Relaxed structures: CaZnCl4

In a sheet of CaZnCl4, every Zn atom was replaced by Cu, Cd or Hg. Each began in the structure of CaZnCl4, and the atoms and the in-plane lattice relaxed within its symmetry.

A sheet of CaCuCl4, spin-polarized, unstable to distortion according to a learned potential, relaxed in PBEsol (VASP):
6
Lattice="6.4005 0 0 0 3.8171 0 0 0 15.8314" pbc="T T F"
Cl 1.856 0 6.545
Cl 5.477 1.909 6.539
Cu 0 0 7.916
Ca 3.2 1.909 7.916
Cl 4.544 0 9.286
Cl 0.923 1.909 9.292

A sheet of CaHgCl4, unstable to distortion according to a learned potential, relaxed in PBEsol (VASP):
6
Lattice="6.7929 0 0 0 3.9776 0 0 0 15.9902" pbc="T T F"
Cl 2.264 0 6.534
Cl 5.725 1.989 6.544
Hg 0 0 7.995
Ca 3.396 1.989 7.995
Cl 1.068 1.989 9.446
Cl 4.529 0 9.457

A sheet of CaCdCl4, held on the lattice of CaZnCl4, relaxed in PBEsol (VASP):
6
Lattice="6.5737 0 0 0 3.7629 0 0 0 15.9315" pbc="T T F"
Cl 2.14 0 6.444
Cl 5.538 1.881 6.467
Cd 0 0 7.966
Ca 3.287 1.881 7.966
Cl 4.433 0 9.488
Cl 1.036 1.881 9.465
